Relaxed structures: Zr5Mn3

In Zr5Mn3, every Zr atom was replaced by Ti, V or Nb. Each began in the structure of Zr5Mn3, and the atoms and the lattice relaxed within its symmetry.

Zr5Mn3 (P4/mmm), relaxed in PBEsol (VASP):
{"group": "P4/mmm", "cell": {"a": 3.175, "c": 13.55}, "sites": [["Mn", "1b", 0, 0, 0.5], ["Mn", "2h", 0.5, 0.5, 0.1204], ["Zr", "1a", 0, 0, 0], ["Zr", "2g", 0, 0, 0.227], ["Zr", "2h", 0.5, 0.5, 0.3874]]}

Zr5Mn3 (P4/mmm), relaxed in LDA (GPAW):
{"group": "P4/mmm", "cell": {"a": 3.138, "c": 13.38}, "sites": [["Mn", "1b", 0, 0, 0.5], ["Mn", "2h", 0.5, 0.5, 0.1205], ["Zr", "1a", 0, 0, 0], ["Zr", "2g", 0, 0, 0.2279], ["Zr", "2h", 0.5, 0.5, 0.3869]]}

Zr5Mn3 (P4/mmm), relaxed in SCAN+rVV10 (VASP):
{"group": "P4/mmm", "cell": {"a": 3.218, "c": 13.734}, "sites": [["Mn", "1b", 0, 0, 0.5], ["Mn", "2h", 0.5, 0.5, 0.1198], ["Zr", "1a", 0, 0, 0], ["Zr", "2g", 0, 0, 0.2242], ["Zr", "2h", 0.5, 0.5, 0.3892]]}

Nb5Mn3 (P4/mmm), relaxed in LDA (GPAW):
{"group": "P4/mmm", "cell": {"a": 3.042, "c": 12.515}, "sites": [["Mn", "1b", 0, 0, 0.5], ["Mn", "2h", 0.5, 0.5, 0.1201], ["Nb", "1a", 0, 0, 0], ["Nb", "2g", 0, 0, 0.2377], ["Nb", "2h", 0.5, 0.5, 0.3814]]}

Nb5Mn3 (P4/mmm), relaxed in SCAN+rVV10 (VASP):
{"group": "P4/mmm", "cell": {"a": 3.076, "c": 12.752}, "sites": [["Mn", "1b", 0, 0, 0.5], ["Mn", "2h", 0.5, 0.5, 0.1201], ["Nb", "1a", 0, 0, 0], ["Nb", "2g", 0, 0, 0.237], ["Nb", "2h", 0.5, 0.5, 0.3822]]}

Ti5Mn3 (P4/mmm), held on the lattice of Zr5Mn3, spin-polarized, relaxed in PBEsol (VASP) (doubtful):
{"group": "P4/mmm", "cell": {"a": 3.175, "c": 13.551}, "sites": [["Mn", "1b", 0, 0, 0.5], ["Mn", "2h", 0.5, 0.5, 0.1178], ["Ti", "1a", 0, 0, 0], ["Ti", "2g", 0, 0, 0.215], ["Ti", "2h", 0.5, 0.5, 0.3945]]}
